Relaxed structures: Ba3SrNb2O9

Biaxial strain was applied to Ba3SrNb2O9 in the (0001) plane. Positive strain is tensile. The atoms and the rest of the lattice relaxed, so that the only stress is the imposed one.

Ba3SrNb2O9 (P-3m1), -2.4% biaxial strain in the (0001) plane, relaxed in r2SCAN (our DFT code):
{"group": "P-3m1", "cell": {"a": 5.814, "c": 7.866}, "sites": [["Ba", "1a", 0, 0, 0], ["Ba", "2d", "1/3", "2/3", 0.2882], ["Nb", "2d", "1/3", "2/3", 0.8339], ["O", "3e", 0, 0.5, 0], ["O", "6i", 0.1739, 0.3478, 0.7075], ["Sr", "1b", 0, 0, 0.5]]}

Ba3SrNb2O9 (P-3m1), -2.4% biaxial strain in the (0001) plane, relaxed in PBEsol (our DFT code):
{"group": "P-3m1", "cell": {"a": 5.758, "c": 7.91}, "sites": [["Ba", "1a", 0, 0, 0], ["Ba", "2d", "1/3", "2/3", 0.2789], ["Nb", "2d", "1/3", "2/3", 0.8335], ["O", "3e", 0, 0.5, 0], ["O", "6i", 0.1719, 0.3437, 0.71], ["Sr", "1b", 0, 0, 0.5]]}

Ba3SrNb2O9 (P-3m1), -2.4% biaxial strain in the (0001) plane, relaxed in LDA (SIESTA):
{"group": "P-3m1", "cell": {"a": 5.731, "c": 7.785}, "sites": [["Ba", "1a", 0, 0, 0], ["Ba", "2d", "1/3", "2/3", 0.2897], ["Nb", "2d", "1/3", "2/3", 0.8353], ["O", "3e", 0, 0.5, 0], ["O", "6i", 0.1717, 0.3435, 0.7079], ["Sr", "1b", 0, 0, 0.5]]}

Ba3SrNb2O9 (P-3m1), -1.2% biaxial strain in the (0001) plane, relaxed in r2SCAN (our DFT code):
{"group": "P-3m1", "cell": {"a": 5.886, "c": 7.757}, "sites": [["Ba", "1a", 0, 0, 0], ["Ba", "2d", "1/3", "2/3", 0.2921], ["Nb", "2d", "1/3", "2/3", 0.833], ["O", "3e", 0, 0.5, 0], ["O", "6i", 0.1754, 0.3508, 0.7051], ["Sr", "1b", 0, 0, 0.5]]}

Ba3SrNb2O9 (P-3m1), -1.2% biaxial strain in the (0001) plane, relaxed in PBEsol (our DFT code):
{"group": "P-3m1", "cell": {"a": 5.829, "c": 7.805}, "sites": [["Ba", "1a", 0, 0, 0], ["Ba", "2d", "1/3", "2/3", 0.2819], ["Nb", "2d", "1/3", "2/3", 0.8326], ["O", "3e", 0, 0.5, 0], ["O", "6i", 0.1733, 0.3466, 0.7079], ["Sr", "1b", 0, 0, 0.5]]}

Ba3SrNb2O9 (P-3m1), -1.2% biaxial strain in the (0001) plane, relaxed in LDA (SIESTA):
{"group": "P-3m1", "cell": {"a": 5.801, "c": 7.664}, "sites": [["Ba", "1a", 0, 0, 0], ["Ba", "2d", "1/3", "2/3", 0.2953], ["Nb", "2d", "1/3", "2/3", 0.8348], ["O", "3e", 0, 0.5, 0], ["O", "6i", 0.1734, 0.3469, 0.7051], ["Sr", "1b", 0, 0, 0.5]]}

Ba3SrNb2O9 (P-3m1), +1.2% biaxial strain in the (0001) plane, relaxed in r2SCAN (our DFT code):
{"group": "P-3m1", "cell": {"a": 6.029, "c": 7.531}, "sites": [["Ba", "1a", 0, 0, 0], ["Ba", "2d", "1/3", "2/3", 0.3031], ["Nb", "2d", "1/3", "2/3", 0.8317], ["O", "3e", 0, 0.5, 0], ["O", "6i", 0.1788, 0.3575, 0.6992], ["Sr", "1b", 0, 0, 0.5]]}

Ba3SrNb2O9 (P-3m1), +1.2% biaxial strain in the (0001) plane, relaxed in PBEsol (our DFT code):
{"group": "P-3m1", "cell": {"a": 5.97, "c": 7.579}, "sites": [["Ba", "1a", 0, 0, 0], ["Ba", "2d", "1/3", "2/3", 0.2913], ["Nb", "2d", "1/3", "2/3", 0.8309], ["O", "3e", 0, 0.5, 0], ["O", "6i", 0.1765, 0.353, 0.7026], ["Sr", "1b", 0, 0, 0.5]]}

Ba3SrNb2O9 (P-3m1), +1.2% biaxial strain in the (0001) plane, relaxed in LDA (SIESTA):
{"group": "P-3m1", "cell": {"a": 5.942, "c": 7.402}, "sites": [["Ba", "1a", 0, 0, 0], ["Ba", "2d", "1/3", "2/3", 0.3123], ["Nb", "2d", "1/3", "2/3", 0.8349], ["O", "3e", 0, 0.5, 0], ["O", "6i", 0.1775, 0.355, 0.6978], ["Sr", "1b", 0, 0, 0.5]]}

Ba3SrNb2O9 (P-3m1), +2.4% biaxial strain in the (0001) plane, relaxed in r2SCAN (our DFT code):
{"group": "P-3m1", "cell": {"a": 6.1, "c": 7.424}, "sites": [["Ba", "1a", 0, 0, 0], ["Ba", "2d", "1/3", "2/3", 0.3091], ["Nb", "2d", "1/3", "2/3", 0.8312], ["O", "3e", 0, 0.5, 0], ["O", "6i", 0.1805, 0.361, 0.6961], ["Sr", "1b", 0, 0, 0.5]]}

Ba3SrNb2O9 (P-3m1), +2.4% biaxial strain in the (0001) plane, relaxed in PBEsol (our DFT code):
{"group": "P-3m1", "cell": {"a": 6.041, "c": 7.456}, "sites": [["Ba", "1a", 0, 0, 0], ["Ba", "2d", "1/3", "2/3", 0.2987], ["Nb", "2d", "1/3", "2/3", 0.8304], ["O", "3e", 0, 0.5, 0], ["O", "6i", 0.1783, 0.3567, 0.6991], ["Sr", "1b", 0, 0, 0.5]]}

Ba3SrNb2O9 (P-3m1), +2.4% biaxial strain in the (0001) plane, relaxed in LDA (SIESTA):
{"group": "P-3m1", "cell": {"a": 6.012, "c": 7.284}, "sites": [["Ba", "1a", 0, 0, 0], ["Ba", "2d", "1/3", "2/3", 0.3209], ["Nb", "2d", "1/3", "2/3", 0.8353], ["O", "3e", 0, 0.5, 0], ["O", "6i", 0.1795, 0.3591, 0.694], ["Sr", "1b", 0, 0, 0.5]]}

Ba3SrNb2O9 (P-3m1), +2.4% biaxial strain in the (0001) plane, other dimensions held, relaxed in r2SCAN (our DFT code):
{"group": "P-3m1", "cell": {"a": 6.1, "c": 7.644}, "sites": [["Ba", "1a", 0, 0, 0], ["Ba", "2d", "1/3", "2/3", 0.2898], ["Nb", "2d", "1/3", "2/3", 0.8291], ["O", "3e", 0, 0.5, 0], ["O", "6i", 0.179, 0.358, 0.7021], ["Sr", "1b", 0, 0, 0.5]]}

Ba3SrNb2O9 (P-3m1), +2.4% biaxial strain in the (0001) plane, other dimensions held, relaxed in PBEsol (our DFT code):
{"group": "P-3m1", "cell": {"a": 6.041, "c": 7.694}, "sites": [["Ba", "1a", 0, 0, 0], ["Ba", "2d", "1/3", "2/3", 0.2788], ["Nb", "2d", "1/3", "2/3", 0.8287], ["O", "3e", 0, 0.5, 0], ["O", "6i", 0.1769, 0.3538, 0.7053], ["Sr", "1b", 0, 0, 0.5]]}

Ba3SrNb2O9 (P-3m1), +2.4% biaxial strain in the (0001) plane, other dimensions held, relaxed in LDA (SIESTA):
{"group": "P-3m1", "cell": {"a": 6.012, "c": 7.534}, "sites": [["Ba", "1a", 0, 0, 0], ["Ba", "2d", "1/3", "2/3", 0.2972], ["Nb", "2d", "1/3", "2/3", 0.8325], ["O", "3e", 0, 0.5, 0], ["O", "6i", 0.1773, 0.3546, 0.7015], ["Sr", "1b", 0, 0, 0.5]]}
